Crystal record: LiC2N2Br (C2/m)

LiC2N2Br was built from KC2N2I (C2/m) by replacing I by Br, then replacing K by Li.

Our DFT code relaxed the cell in PBEsol, with our DFT code's soft PAW datasets, plane waves to 420 eV, Gaussian smearing of 0.02 eV. A copy was also relaxed with the hybrid HSE06 (VASP) and the machine-learned potential PET-MAD-S 1.6.

Computing times, on virtual CPUs of a shared AMD EPYC server
Method | k-points | One run
PBEsol (our DFT code) | 8×8×4 | 16 s on 1 CPU
r2SCAN (VASP) | 8×8×4 | not given
TASK (VASP) | 8×8×4 | not given
M08-HX (VASP) | 5×5×2 | not given
HSE06 (VASP) | 4×4×2 | not given
RPA@r2SCAN (VASP) | n/a | not given
PET-MAD-S 1.6 | n/a | under 1 s on 1 CPU
One run is the wall time to compute the 6-atom cell from scratch, at fixed geometry with those k-points, plus any analysis of its bands, orbitals and charges, which differs between methods. Semilocal runs correct the energies, forces and stresses of HSE06 (VASP) for a coarse k-mesh, and a single run's time leaves them out. The RPA's time for a cell covers about twenty starts of its program, on the primitive cell and several k-meshes, which count as one run.

A machine-learned potential finds that this structure, once disturbed, distorts and gains at least 46 meV per atom. The formation energy's elemental references include the Br2 molecule and diamond-cubic C. The HSE06 k-mesh is coarse, which can put its gap about 0.05 eV off.

The crystal is monoclinic (C2/m). Its primitive cell in extended XYZ format, in Å:
6
Lattice="3.0062 1.9836 -0.0102 3.0062 -1.9836 -0.0102 0.2733 0 -8.1255" pbc="T T T"
C 2.25 0 -2.19
C 4.036 0 -5.956
N 1.68 0 -1.168
N 4.606 0 -6.978
Li 0 0 0
Br 3.143 0 -4.073

Property | PBEsol | HSE06 | PET-MAD-S 1.6
Band gap (eV) | 4.68 | 6.52 | n/a
Formation energy (eV/atom) | 0.161 | 0.160 | 0.071
Volume per atom (Å³) | 16.15 | 18.49 | 17.78
Bulk modulus (GPa) | 21 | n/a | 20
Harmonic-mean hole mass (m_e) | 1.45 | n/a | n/a

In PBEsol the valence edge is mainly Br p. M08-HX typically makes a semiconductor's gap 2.1 eV too wide. The hybrid M08-HX in the program VASP disagrees on the band gap, giving 8.53 eV. The hybrid HSE06 in our DFT code has no result, as its relaxation didn't settle in 14 steps. The cohesive energies that follow leave out zero-point motion and spin-orbit coupling. Auxiliary-field quantum Monte Carlo (AFQMC, in our DFT code with VASP) gives a cohesive energy of 4.51 ± 0.05 eV/atom at the PBEsol geometry, while PBEsol gives 4.91, r2SCAN gives 4.46, Hartree-Fock gives 2.57 and the RPA on Hartree-Fock's orbitals gives 4.05.

At 0 K, PBEsol finds it unstable, with imaginary vibration at the zone centre (down to 153i cm⁻¹). In PBEsol it is unstable against its elements. The RPA's numerical error is about 5 meV per atom in a crystal with a clear gap and 15 in one without, or at times three times that, so it doesn't resolve smaller differences. In RPA@r2SCAN (VASP), at the PBEsol geometry and so with some strain energy, this crystal's formation energy from the elements is 0.099 eV/atom.